Relaxed structures: In2NP

In In2NP, every P atom was replaced by As or Sb. Each began in the structure of In2NP, and the atoms and the lattice relaxed within its symmetry.

In2NAs (P-4m2), relaxed in LDA (GPAW):
{"group": "P-4m2", "cell": {"a": 3.853, "c": 5.495}, "sites": [["As", "1a", 0, 0, 0], ["In", "2g", 0, 0.5, 0.3014], ["N", "1c", 0.5, 0.5, 0.5]]}

In2NSb (P-4m2), unstable to distortion according to a learned potential, relaxed in LDA (GPAW):
{"group": "P-4m2", "cell": {"a": 3.847, "c": 6.148}, "sites": [["In", "2g", 0, 0.5, 0.3255], ["N", "1c", 0.5, 0.5, 0.5], ["Sb", "1a", 0, 0, 0]]}

In2NAs (P-4m2), held on the lattice of In2NP, relaxed in LDA (GPAW):
{"group": "P-4m2", "cell": {"a": 3.804, "c": 5.353}, "sites": [["As", "1a", 0, 0, 0], ["In", "2g", 0, 0.5, 0.3026], ["N", "1c", 0.5, 0.5, 0.5]]}
